Relaxed structures: Ga7AlN5P3

One point defect at a time was put into Ga7AlN5P3: N vacancy (site 2 of 5); Ga vacancy (site 1 of 7); N interstitial. The perfect cell has 32 atoms. Its lattice was held, and the atoms relaxed.

Ga7AlN5P3 (Pm), relaxed in r2SCAN:
{"group": "Pm", "cell": {"a": 5.636, "b": 3.417, "c": 11.888, "beta": 90.26}, "sites": [["Al", "1b", 0.4857, 0.5, 0.9174], ["Ga", "1a", 0.5394, 0, 0.6733], ["Ga", "1a", 0.5403, 0, 0.159], ["Ga", "1a", 0.9666, 0, 0.3267], ["Ga", "1a", 0.9815, 0, 0.8553], ["Ga", "1b", 0.5379, 0.5, 0.4155], ["Ga", "1b", 0.9667, 0.5, 0.5889], ["Ga", "1b", 0.9729, 0.5, 0.0604], ["N", "1a", 0.6155, 0, 0.8466], ["N", "1a", 0.6252, 0, 0.3292], ["N", "1b", 0.1282, 0.5, 0.9156], ["N", "1b", 0.6233, 0.5, 0.0713], ["N", "1b", 0.6251, 0.5, 0.5861], ["P", "1a", 0.1301, 0, 0.6806], ["P", "1a", 0.1303, 0, 0.1558], ["P", "1b", 0.1312, 0.5, 0.4184]]}

Ga7AlN5P3 (Pm), relaxed in PBEsol:
{"group": "Pm", "cell": {"a": 5.634, "b": 3.411, "c": 11.872, "beta": 90.31}, "sites": [["Al", "1b", 0.4843, 0.5, 0.9171], ["Ga", "1a", 0.5405, 0, 0.6733], ["Ga", "1a", 0.5414, 0, 0.1591], ["Ga", "1a", 0.9664, 0, 0.3266], ["Ga", "1a", 0.9802, 0, 0.8554], ["Ga", "1b", 0.539, 0.5, 0.4156], ["Ga", "1b", 0.9666, 0.5, 0.5889], ["Ga", "1b", 0.9722, 0.5, 0.0603], ["N", "1a", 0.6151, 0, 0.8463], ["N", "1a", 0.6247, 0, 0.3292], ["N", "1b", 0.1273, 0.5, 0.9152], ["N", "1b", 0.6228, 0.5, 0.0715], ["N", "1b", 0.6247, 0.5, 0.586], ["P", "1a", 0.1311, 0, 0.6809], ["P", "1a", 0.1313, 0, 0.1559], ["P", "1b", 0.1323, 0.5, 0.4185]]}

A neutral N vacancy (site 2 of 5) in Ga7AlN5P3 (Pm), 32-atom cell, relaxed in r2SCAN:
31
Lattice="-5.6359 3.4173 -0.0129 5.6359 3.4173 0.0129 -0.0274 -3.4173 -11.8879" pbc="T T T"
Ga 0.064 -1.705 -11.162
Ga 0.064 1.705 -11.162
N 2.052 -1.648 -11.097
N 2.052 1.648 -11.097
Ga -3.193 0 -10.185
P -0.865 0 -10.021
Ga 2.595 0 -9.987
P -0.684 3.417 -9.901
Ga 0.861 3.417 -8.054
Ga 0.096 0 -7.979
N 2.031 0 -7.947
P 4.969 1.554 -6.999
P -0.667 1.864 -7.011
Ga 2.607 1.56 -6.813
Ga -3.028 1.857 -6.826
Ga 0.155 1.703 -4.924
N -3.548 1.752 -4.851
Ga 0.155 5.131 -4.924
N 2.088 1.665 -4.838
Ga 2.559 3.417 -3.866
P -0.772 0 -3.833
Ga -3.061 3.417 -3.801
P -0.746 3.417 -3.808
N 2.133 3.417 -1.854
N -3.504 3.417 -1.801
Ga 0.065 0 -1.73
Ga 0.07 3.417 -1.722
Al -2.777 1.684 -1.011
N -0.765 1.699 -1.01
Al 2.859 1.734 -0.998
N -0.765 5.136 -1.01

A neutral N vacancy (site 2 of 5) in Ga7AlN5P3 (Pm), 32-atom cell, relaxed in PBEsol:
31
Lattice="-5.6344 3.4106 -0.0151 5.6344 3.4106 0.0151 -0.0321 -3.4106 -11.8723" pbc="T T T"
Ga 0.068 -1.717 -11.145
N 2.051 -1.643 -11.081
N 2.051 1.643 -11.081
Ga 0.068 1.717 -11.145
Ga -3.188 0 -10.182
P -0.865 0 -9.991
Ga 2.578 0 -9.957
P -0.688 3.411 -9.827
Ga 0.971 3.411 -8.051
Ga 0.085 0 -7.942
N 2.019 0 -7.937
P 4.953 1.496 -7.012
P -0.681 1.914 -7.027
Ga 2.59 1.571 -6.81
Ga -3.044 1.839 -6.825
Ga 0.144 1.709 -4.938
Ga 0.144 5.113 -4.938
N -3.557 1.749 -4.843
N 2.078 1.662 -4.828
Ga 2.539 3.411 -3.864
P -0.786 0 -3.843
Ga -3.08 3.411 -3.799
P -0.761 3.411 -3.791
N 2.131 3.411 -1.853
N -3.506 3.411 -1.796
Ga 0.07 0 -1.737
Ga 0.077 3.411 -1.711
Al -2.772 1.68 -1.015
N -0.762 1.692 -1.006
Al 2.862 1.731 -1
N -0.762 5.129 -1.006

A neutral Ga vacancy (site 1 of 7) in Ga7AlN5P3 (Pm), 32-atom cell, spin-polarized, relaxed in r2SCAN:
31
Lattice="-5.6359 3.4173 -0.0129 5.6359 3.4173 0.0129 -0.0274 -3.4173 -11.8879" pbc="T T T"
Ga 0.154 -1.548 -11.163
N 2.048 -1.349 -11.221
N 2.048 1.349 -11.221
Ga 0.154 1.548 -11.163
P -0.624 3.417 -10.054
P -1.184 0 -10.034
Ga 2.665 0 -9.954
Ga 0.145 0 -8.18
N 2.069 0 -7.958
Ga 0.321 3.417 -8.02
N 2.058 3.417 -7.454
Ga -3.06 1.718 -6.859
P -0.765 1.709 -6.947
P 4.871 1.708 -6.934
Ga 2.576 1.7 -6.846
Ga 0.211 1.694 -4.93
N -3.521 1.759 -4.852
Ga 0.211 5.141 -4.93
N 2.115 1.659 -4.839
Ga 2.58 3.417 -3.909
P -0.74 0 -3.793
Ga -3.066 3.417 -3.813
P -0.749 3.417 -3.835
N 2.179 3.417 -1.962
N -3.46 3.417 -1.8
Ga 0.148 3.417 -1.757
Ga 0.137 0 -1.678
Al -2.733 1.664 -1.027
N -0.708 1.714 -1.021
Al 2.903 1.753 -1.014
N -0.708 5.121 -1.021

A neutral Ga vacancy (site 1 of 7) in Ga7AlN5P3 (Pm), 32-atom cell, spin-polarized, relaxed in PBEsol:
31
Lattice="-5.6344 3.4106 -0.0151 5.6344 3.4106 0.0151 -0.0321 -3.4106 -11.8723" pbc="T T T"
N 2.049 -1.37 -11.19
N 2.049 1.37 -11.19
Ga 0.162 -1.541 -11.139
Ga 0.162 1.541 -11.139
P -1.227 0 -10.033
P -0.642 3.411 -10.043
Ga 2.65 0 -9.946
Ga 0.136 0 -8.187
Ga 0.327 3.411 -8.02
N 2.061 0 -7.946
N 2.068 3.411 -7.461
Ga -3.069 1.722 -6.853
P -0.772 1.708 -6.946
P 4.863 1.703 -6.931
Ga 2.566 1.689 -6.838
Ga 0.21 1.689 -4.929
N -3.517 1.755 -4.85
Ga 0.21 5.132 -4.929
N 2.117 1.655 -4.835
Ga 2.572 3.411 -3.903
P -0.746 0 -3.784
Ga -3.072 3.411 -3.805
P -0.752 3.411 -3.828
N 2.18 3.411 -1.954
N -3.458 3.411 -1.8
Ga 0.143 0 -1.667
Ga 0.157 3.411 -1.746
Al -2.729 1.665 -1.017
N -0.703 1.71 -1.019
Al 2.906 1.746 -1.002
N -0.703 5.111 -1.019

A neutral N interstitial in Ga7AlN5P3 (Pm), 32-atom cell, spin-polarized, relaxed in r2SCAN:
33
Lattice="-5.6359 3.4173 -0.0129 5.6359 3.4173 0.0129 -0.0274 -3.4173 -11.8879" pbc="T T T"
Ga 0.099 -1.676 -11.216
N 2.06 -1.688 -11.16
Ga 0.097 1.775 -11.21
N 2.057 1.793 -11.143
Ga 2.571 0.06 -10.286
P -0.881 0.05 -10.187
Ga -3.149 0.071 -10.032
P -0.752 3.471 -10.028
N 1.844 -0.27 -8.578
Ga -0.003 -0.104 -8.181
Ga 0.181 3.391 -7.97
N -3.526 -0.02 -7.874
N 2.301 -0.033 -7.322
P -0.674 1.62 -6.94
P 4.942 1.688 -6.855
Ga -2.961 1.564 -6.682
Ga 2.669 1.806 -6.707
Ga 0.215 1.702 -4.888
N -3.489 1.653 -4.755
N 2.131 1.742 -4.771
Ga 0.235 5.137 -4.844
P -0.723 0.007 -3.813
Ga -3.02 3.423 -3.836
P -0.726 3.414 -3.832
Ga 2.609 3.407 -3.749
N -3.467 3.442 -1.865
N 2.16 3.439 -1.79
Ga 0.103 0.026 -1.75
Ga 0.094 3.437 -1.743
N -0.742 1.721 -1.052
N -0.737 5.153 -1.052
Al 2.889 1.714 -1.025
Al -2.748 1.762 -1.035

A neutral N interstitial in Ga7AlN5P3 (Pm), 32-atom cell, spin-polarized, relaxed in PBEsol:
33
Lattice="-5.6344 3.4106 -0.0151 5.6344 3.4106 0.0151 -0.0321 -3.4106 -11.8723" pbc="T T T"
Ga 0.093 -1.698 -11.208
Ga 0.094 1.755 -11.201
N 2.044 -1.706 -11.144
N 2.044 1.774 -11.125
Ga 2.552 0.034 -10.264
P -0.941 0.029 -10.214
Ga -3.198 0.053 -10.001
P -0.769 3.442 -9.989
N 1.805 -0.196 -8.567
Ga -0.01 -0.073 -8.238
N -3.521 -0.003 -7.868
Ga 0.186 3.412 -7.941
N 2.345 -0.024 -7.318
P -0.666 1.612 -6.912
P 4.925 1.741 -6.841
Ga -2.956 1.597 -6.683
Ga 2.64 1.787 -6.694
Ga 0.24 1.687 -4.876
Ga 0.259 5.133 -4.855
N -3.471 1.655 -4.744
N 2.147 1.743 -4.74
P -0.73 -0.001 -3.804
Ga -3.019 3.415 -3.828
P -0.72 3.409 -3.834
Ga 2.601 3.403 -3.731
N -3.46 3.426 -1.863
N 2.16 3.426 -1.775
Ga 0.12 0.016 -1.748
Ga 0.104 3.425 -1.737
N -0.737 1.707 -1.063
N -0.733 5.14 -1.06
Al -2.742 1.749 -1.03
Al 2.894 1.699 -1.021
